Relaxed structures: SnSi4C5

In SnSi4C5, one Sn atom in 4 was replaced by Ga, Ge or In. All runs used one cell of 40 atoms, in which the atoms and the lattice relaxed.

SnSi4C5 (R3m), relaxed in PBE (VASP):
{"group": "R3m", "cell": {"a": 3.194, "c": 39.41}, "sites": [["C", "3a", 0, 0, 0.1403], ["C", "3a", 0, 0, 0.3939], ["C", "3a", 0, 0, 0.6], ["C", "3a", 0, 0, 0.8696], ["C", "3a", 0, 0, 0.9974], ["Si", "3a", 0, 0, 0.0456], ["Si", "3a", 0, 0, 0.1873], ["Si", "3a", 0, 0, 0.6483], ["Si", "3a", 0, 0, 0.9177], ["Sn", "3a", 0, 0, 0.4501]]}

Ga substituting for Sn in SnSi4C5 (R3m), 1 in 4, relaxed in PBE (VASP):
{"group": "R3m", "cell": {"a": 6.336, "c": 39.352}, "sites": [["C", "3a", 0, 0, 0.104], ["C", "3a", 0, 0, 0.3594], ["C", "3a", 0, 0, 0.5025], ["C", "3a", 0, 0, 0.6311], ["C", "3a", 0, 0, 0.8997], ["C", "9b", 0.0002, 0.5001, 0.1061], ["C", "9b", 0.0004, 0.5002, 0.6304], ["C", "9b", 0.1668, 0.3336, 0.2334], ["C", "9b", 0.1671, 0.3341, 0.8356], ["C", "9b", 0.1744, 0.3488, 0.6939], ["Ga", "3a", 0, 0, 0.0506], ["Si", "3a", 0, 0, 0.3123], ["Si", "3a", 0, 0, 0.4544], ["Si", "3a", 0, 0, 0.5826], ["Si", "3a", 0, 0, 0.8512], ["Si", "9b", 0.0002, 0.5001, 0.8516], ["Si", "9b", 0.0004, 0.5002, 0.5822], ["Si", "9b", 0.1677, 0.3354, 0.6466], ["Si", "9b", 0.1689, 0.3377, 0.7872], ["Sn", "9b", 0.1673, 0.3346, 0.3839]]}

Ge substituting for Sn in SnSi4C5 (R3m), 1 in 4, relaxed in PBE (VASP):
{"group": "R3m", "cell": {"a": 6.355, "c": 39.135}, "sites": [["C", "3a", 0, 0, 0.1022], ["C", "3a", 0, 0, 0.3596], ["C", "3a", 0, 0, 0.5026], ["C", "3a", 0, 0, 0.632], ["C", "3a", 0, 0, 0.8996], ["C", "9b", 0.0006, 0.5003, 0.106], ["C", "9b", 0.0008, 0.5004, 0.6307], ["C", "9b", 0.1668, 0.3337, 0.2336], ["C", "9b", 0.1678, 0.3356, 0.8353], ["C", "9b", 0.1751, 0.3503, 0.6947], ["Ge", "3a", 0, 0, 0.0483], ["Si", "3a", 0, 0, 0.3128], ["Si", "3a", 0, 0, 0.4544], ["Si", "3a", 0, 0, 0.583], ["Si", "3a", 0, 0, 0.8509], ["Si", "9b", 0.0006, 0.5003, 0.5824], ["Si", "9b", 0.1667, 0.3334, 0.185], ["Si", "9b", 0.168, 0.336, 0.7867], ["Si", "9b", 0.1682, 0.3364, 0.647], ["Sn", "9b", 0.0009, 0.5004, 0.0502]]}

In substituting for Sn in SnSi4C5 (R3m), 1 in 4, relaxed in PBE (VASP):
{"group": "R3m", "cell": {"a": 6.364, "c": 39.638}, "sites": [["C", "3a", 0, 0, 0.1079], ["C", "3a", 0, 0, 0.3594], ["C", "3a", 0, 0, 0.5025], ["C", "3a", 0, 0, 0.6297], ["C", "3a", 0, 0, 0.9001], ["C", "9b", 0.0001, 0.5, 0.8998], ["C", "9b", 0.0011, 0.5005, 0.3589], ["C", "9b", 0.0015, 0.5008, 0.5028], ["C", "9b", 0.1668, 0.3337, 0.4396], ["C", "9b", 0.1669, 0.3338, 0.9634], ["In", "3a", 0, 0, 0.0524], ["Si", "3a", 0, 0, 0.3123], ["Si", "3a", 0, 0, 0.4545], ["Si", "3a", 0, 0, 0.5819], ["Si", "3a", 0, 0, 0.8521], ["Si", "9b", 0.0002, 0.5001, 0.8517], ["Si", "9b", 0.0004, 0.5002, 0.3123], ["Si", "9b", 0.1668, 0.3335, 0.9154], ["Si", "9b", 0.1674, 0.3348, 0.7882], ["Sn", "9b", 0.167, 0.3341, 0.3836]]}
